Relaxed structures: Cu2ZnGeS3Te

Hydrostatic pressure was applied to Cu2ZnGeS3Te. The atoms and the lattice relaxed at each pressure.

Cu2ZnGeS3Te (P1), relaxed in HSE06 (VASP):
16
Lattice="-3.8224 -0.0136 5.5484 3.9228 -0.016 5.5341 -0.0021 7.7611 -0.0208" pbc="T T T"
Cu 0.014 6.021 0.08
S 0.085 3.923 3.967
S -0.123 7.694 4.001
Cu -0.19 1.947 5.198
Cu -3.563 1.692 5.409
Cu 0.018 5.806 5.42
Te 1.968 1.859 6.629
S -1.872 5.732 6.847
S 1.958 5.927 6.772
S -1.852 1.961 6.882
Ge -1.934 3.859 8.146
Zn 2.139 4.013 8.088
Ge 1.954 7.646 8.215
Zn -1.897 7.721 8.24
S 0.144 7.65 9.552
Te 0.092 3.887 9.699

Cu2ZnGeS3Te (P1), relaxed in PBEsol (GPAW):
16
Lattice="-3.798 -0.0074 5.4582 3.8869 -0.0144 5.4368 -0.0067 7.7119 -0.0152" pbc="T T T"
Cu 0.009 5.972 0.086
Zn 1.894 7.681 2.644
S 0.034 3.912 3.965
S -0.089 7.656 3.984
Cu -0.184 1.944 5.108
Cu -3.526 1.676 5.322
Cu 0.008 5.781 5.332
Te 1.959 1.881 6.492
S 1.927 5.867 6.615
S -1.819 1.904 6.724
S -1.861 5.749 6.689
Ge -1.945 3.84 8.004
Zn 2.111 4.002 7.955
Ge 1.92 7.602 8.087
S 0.083 7.598 9.432
Te 0.096 3.861 9.56

Cu2ZnGeS3Te (P1), relaxed in r2SCAN (VASP):
16
Lattice="-3.816 -0.0123 5.5036 3.9038 -0.015 5.481 -0.0024 7.7374 -0.0191" pbc="T T T"
Cu 0.009 5.999 0.081
S 0.061 3.921 3.972
S -0.105 7.676 3.995
Cu -0.192 1.949 5.148
Cu -3.547 1.681 5.369
Cu 0.01 5.802 5.378
Te 1.961 1.866 6.558
S 1.943 5.89 6.688
S -1.84 1.927 6.789
S -1.874 5.747 6.756
Zn 2.129 4.002 8.022
Ge -1.947 3.849 8.067
Ge 1.932 7.617 8.149
Zn -1.906 7.698 8.165
S 0.108 7.626 9.493
Te 0.092 3.873 9.622

Cu2ZnGeS3Te (P1), at 2 GPa, relaxed in HSE06 (VASP):
16
Lattice="-3.7859 -0.0131 5.4965 3.8862 -0.0159 5.483 -0.0025 7.6906 -0.0205" pbc="T T T"
Cu 0.021 5.967 0.088
Zn 1.9 7.665 2.675
S 0.078 3.894 3.935
S -0.126 7.624 3.968
Cu -0.202 1.935 5.14
Cu -3.512 1.664 5.365
Cu 0.015 5.753 5.367
Te 1.947 1.846 6.552
S 1.933 5.873 6.693
S -1.823 1.938 6.827
S -1.847 5.687 6.785
Zn 2.12 3.978 8.002
Ge -1.91 3.826 8.078
Ge 1.928 7.579 8.133
S 0.133 7.574 9.465
Te 0.105 3.847 9.619

Cu2ZnGeS3Te (P1), at 2 GPa, relaxed in PBEsol (GPAW):
16
Lattice="-3.7636 -0.0081 5.4161 3.8513 -0.0143 5.3946 -0.0059 7.6453 -0.0155" pbc="T T T"
Cu 0.015 5.919 0.093
Zn 1.87 7.615 2.633
S 0.027 3.883 3.933
S -0.096 7.59 3.952
Cu -0.193 1.931 5.059
Cu -3.474 1.649 5.285
Cu 0.003 5.731 5.287
Te 1.943 1.867 6.427
S -1.837 5.703 6.645
S 1.903 5.818 6.551
S -1.79 1.884 6.688
Zn 2.091 3.969 7.879
Ge -1.923 3.809 7.952
Ge 1.894 7.541 8.016
S 0.075 7.524 9.358
Te 0.108 3.822 9.492

Cu2ZnGeS3Te (P1), at 2 GPa, relaxed in r2SCAN (VASP):
16
Lattice="-3.7812 -0.0115 5.4567 3.869 -0.0146 5.4348 -0.0028 7.6691 -0.0183" pbc="T T T"
Cu 0.016 5.943 0.088
Zn 1.887 7.648 2.649
S 0.054 3.892 3.941
S -0.108 7.61 3.964
Cu -0.204 1.936 5.1
Cu -3.502 1.654 5.327
Cu 0.008 5.751 5.33
Te 1.941 1.849 6.489
S 1.921 5.838 6.618
S -1.817 1.911 6.745
S -1.85 5.705 6.705
Zn 2.112 3.966 7.939
Ge -1.925 3.822 8.007
Ge 1.909 7.55 8.076
S 0.1 7.551 9.413
Te 0.105 3.834 9.546

Cu2ZnGeS3Te (P1), at 4 GPa, relaxed in HSE06 (VASP):
16
Lattice="-3.7523 -0.0123 5.4491 3.8519 -0.0156 5.4359 -0.003 7.6246 -0.0196" pbc="T T T"
Cu 0.029 5.921 0.097
Zn 1.876 7.597 2.663
S 0.069 3.864 3.906
S -0.131 7.559 3.938
Cu -0.215 1.923 5.089
Cu -3.464 1.643 5.322
Cu 0.01 5.704 5.317
Te 1.929 1.834 6.479
S 1.911 5.822 6.62
S -1.823 5.643 6.731
S -1.797 1.915 6.78
Zn 2.102 3.946 7.92
Ge -1.889 3.794 8.017
Ge 1.903 7.516 8.057
S 0.124 7.505 9.386
Te 0.118 3.815 9.545

Cu2ZnGeS3Te (P1), at 4 GPa, relaxed in PBEsol (GPAW):
16
Lattice="-3.7327 -0.0088 5.3788 3.8194 -0.0139 5.3572 -0.0047 7.5852 -0.0158" pbc="T T T"
Cu 0.021 5.866 0.1
Zn 1.846 7.557 2.626
S 0.019 3.859 3.903
S -0.104 7.532 3.923
Cu -0.201 1.922 5.015
Cu -0.004 5.689 5.246
Cu -3.422 1.618 5.255
Te 1.93 1.855 6.365
S 1.881 5.776 6.493
S -1.816 5.663 6.609
S -1.76 1.87 6.66
Zn 2.073 3.941 7.808
Ge -1.902 3.783 7.908
Ge 1.869 7.486 7.952
S 0.069 7.454 9.293
Te 0.121 3.782 9.433

Cu2ZnGeS3Te (P1), at 4 GPa, relaxed in r2SCAN (VASP):
16
Lattice="-3.7501 -0.0108 5.4167 3.8382 -0.0142 5.3956 -0.003 7.6083 -0.0175" pbc="T T T"
Cu 0.022 5.899 0.095
Zn 1.861 7.59 2.639
S 0.049 3.864 3.914
S -0.114 7.55 3.938
Cu -0.21 1.924 5.06
Cu -3.457 1.631 5.287
Cu 0.005 5.702 5.288
Te 1.928 1.839 6.431
S 1.902 5.793 6.56
S -1.794 1.894 6.706
S -1.828 5.665 6.662
Zn 2.096 3.937 7.872
Ge -1.905 3.795 7.956
Ge 1.887 7.493 8.013
S 0.091 7.485 9.342
Te 0.115 3.802 9.483

Cu2ZnGeS3Te (P1), at 6 GPa, relaxed in HSE06 (VASP):
16
Lattice="-3.7205 -0.0118 5.4064 3.8202 -0.0151 5.3939 -0.0029 7.5657 -0.0188" pbc="T T T"
Cu 0.038 5.877 0.105
Zn 1.852 7.537 2.655
S 0.06 3.839 3.878
S -0.139 7.501 3.909
Cu -0.23 1.912 5.041
Cu -3.414 1.622 5.285
Cu 0.003 5.659 5.271
Te 1.912 1.822 6.41
S 1.89 5.78 6.552
S -1.77 1.896 6.742
S -1.799 5.606 6.687
Zn 2.086 3.917 7.842
Ge -1.866 3.767 7.966
Ge 1.878 7.461 7.986
S 0.116 7.442 9.316
Te 0.134 3.784 9.48

Cu2ZnGeS3Te (P1), at 6 GPa, relaxed in PBEsol (GPAW):
16
Lattice="-3.704 -0.0094 5.345 3.7895 -0.0131 5.3231 -0.0033 7.5305 -0.0156" pbc="T T T"
Cu 0.028 5.811 0.106
Zn 1.823 7.508 2.623
S 0.009 3.841 3.874
S -0.116 7.483 3.897
Cu -0.212 1.916 4.975
Cu -3.366 1.582 5.23
Cu -0.014 5.653 5.208
Te 1.92 1.845 6.304
S 1.86 5.74 6.437
S -1.729 1.859 6.639
S -1.795 5.63 6.58
Zn 2.055 3.915 7.739
Ge -1.882 3.763 7.871
Ge 1.843 7.439 7.891
S 0.063 7.385 9.235
Te 0.137 3.738 9.38

Cu2ZnGeS3Te (P1), at 6 GPa, relaxed in r2SCAN (VASP):
16
Lattice="-3.7214 -0.0109 5.3806 3.8097 -0.0141 5.3603 -0.0027 7.5533 -0.0175" pbc="T T T"
Cu 0.032 5.855 0.102
Zn 1.838 7.526 2.632
S 0.044 3.836 3.887
S -0.122 7.492 3.912
Cu -0.22 1.909 5.018
Cu 0.002 5.656 5.249
Cu -3.418 1.61 5.256
Te 1.913 1.839 6.377
S 1.884 5.763 6.502
S -1.806 5.621 6.625
S -1.771 1.871 6.675
Zn 2.083 3.926 7.809
Ge -1.884 3.762 7.911
Ge 1.864 7.451 7.952
S 0.085 7.424 9.281
Te 0.129 3.771 9.426
